Orthorhombic Ni4CuRhAl8 from first principles

Ni4CuRhAl8 was derived from Co2CuAl4 (I4/mmm; itself made from Al by substitution) by replacing Co by Ni, then replacing 50% of the Cu by Rh in an ordered pattern.

How was it computed?
Structure relaxed by r2SCAN in our DFT code. Relaxed separately: the hybrid HSE06 (our DFT code) and PBEsol (our DFT code).

Computing times, on virtual CPUs of a shared AMD EPYC server
Method | k-points | One run
r2SCAN (our DFT code) | 8×8×8 | 3.5 min on 1 CPU
r2SCAN (VASP) | 8×8×8 | not given
PBEsol (our DFT code) | 8×8×8 | 2 min on 1 CPU
r2SCAN+rVV10 (our DFT code) | 8×8×8 | 62 s on 2 CPUs
HSE06 (our DFT code) | 8×8×8 | 1.7 min on 16 CPUs
One run is the wall time to compute the 14-atom cell from scratch, at fixed geometry with those k-points, plus any analysis of its bands, orbitals and charges, which differs between methods.

The properties listed below are for a state with no moment on Ni. HSE06 tends to make a metal's bands too wide and its moments too large, so a GGA is often nearer to measurement. The density of states is a broadened average over interpolated bands, and can be 20% or more from the value at the Fermi level itself.

Where are the atoms?
data_Ni4CuRhAl8
_symmetry_space_group_name_H-M 'Cmmm'
_symmetry_Int_Tables_number 65
_cell_length_a 3.912
_cell_length_b 24.784
_cell_length_c 3.911
_cell_angle_alpha 90
_cell_angle_beta 90
_cell_angle_gamma 90
loop_
_atom_site_label
_atom_site_fract_x
_atom_site_fract_y
_atom_site_fract_z
Al1 0 0.2924 0.5
Al2 0 0.2075 0
Al3 0 0.1227 0.5
Al4 0 0.3774 0
Ni1 0 0.0651 0
Ni2 0 0.4346 0.5
Rh1 0 0.5 0
Cu1 0 0 0.5

What is known of its stability?
At 0 K, PBEsol finds no imaginary vibration at the zone centre. Its r2SCAN energy of mixing from Ni2CuAl4 and Ni2RhAl4 in the I4/mmm structure is +16 meV/atom.

What does the calculation predict?
Formation energy (eV/atom): r2SCAN gives −0.167, HSE06 gives −0.172, PBEsol gives −0.174
Volume per atom (Å³): r2SCAN gives 13.54, HSE06 gives 13.77, PBEsol gives 13.59
Bulk modulus (GPa): PBEsol gives 117
Density of states within 0.4 eV of E_F (states/eV per atom): r2SCAN gives 0.67, HSE06 gives 0.43, PBEsol gives 0.71

It has no band gap in r2SCAN, and the states at the Fermi level are mainly Ni d and Rh d. It has none in HSE06 either.